Relaxed structures: HfZrS4

One point defect at a time was put into a sheet of HfZrS4: S vacancy (next to 2 Hf and 1 Zr); Hf-on-Zr antisite. The perfect cell has 36 atoms. Its lattice was held, and the atoms relaxed.

A neutral S vacancy (next to 2 Hf and 1 Zr) in a sheet of HfZrS4, 36-atom cell, spin-polarized, relaxed in PBEsol (VASP):
35
Lattice="12.5079 0 0 -6.254 10.8404 0 0 0 15.9203" pbc="T T F"
S 5.413 1.807 6.416
S -1.114 5.581 6.411
S 5.14 8.873 6.411
S 8.34 3.623 6.541
S 5.233 5.396 6.542
S 2.051 7.221 6.534
S 8.305 7.233 6.534
S -1.021 9.058 6.542
S 2.086 10.831 6.541
S 2.025 0.07 6.558
S -0.946 1.807 6.557
S 2.025 3.543 6.558
Zr 3.438 1.807 7.737
Hf -0.156 3.879 7.727
Hf 6.098 10.575 7.727
Zr 9.423 1.807 7.991
Hf 6.346 3.631 8.022
Zr 3.105 5.387 7.986
Zr 9.315 5.49 8.026
Hf 6.225 7.143 8.012
Hf -0.029 7.311 8.012
Zr 3.061 8.964 8.026
Zr -3.149 9.067 7.986
Hf 0.092 10.822 8.022
S 4.177 0.085 9.388
S 4.177 3.528 9.388
S -1.974 3.645 9.386
S 0.95 5.368 9.372
S 7.204 9.086 9.372
S 4.28 10.809 9.386
S 7.335 1.807 9.464
S 7.264 5.42 9.519
S 4.162 7.168 9.468
S -2.092 7.286 9.468
S 1.01 9.034 9.519

A neutral Hf-on-Zr antisite in a sheet of HfZrS4, 36-atom cell, relaxed in PBEsol (VASP):
36
Lattice="12.5079 0 0 -6.254 10.8404 0 0 0 15.9203" pbc="T T F"
S 2.078 0.018 6.516
S 8.318 0 6.511
S -1.023 1.807 6.516
S 5.209 1.807 6.521
S 2.078 3.595 6.516
S 8.318 3.613 6.511
S -1.022 5.418 6.517
S 5.229 5.42 6.516
S 2.068 7.225 6.511
S 8.322 7.229 6.511
S -1.025 9.034 6.516
S 5.232 9.036 6.517
Hf 0.004 0.002 7.96
Hf 6.25 0.002 7.96
Hf 3.127 1.807 7.96
Zr 9.381 1.807 7.96
Hf 0.004 3.611 7.96
Hf 6.25 3.611 7.96
Zr -3.127 5.42 7.96
Zr 3.127 5.416 7.96
Hf 0 7.227 7.96
Hf 6.254 7.227 7.96
Zr -3.127 9.038 7.96
Zr 3.127 9.034 7.96
S 4.176 0.018 9.405
S 10.444 0 9.409
S 1.045 1.807 9.399
S 7.277 1.807 9.404
S -2.064 3.613 9.409
S 4.176 3.595 9.405
S 1.025 5.42 9.404
S 7.276 5.418 9.404
S -2.068 7.229 9.409
S 4.186 7.225 9.409
S 1.022 9.036 9.404
S 7.279 9.034 9.404
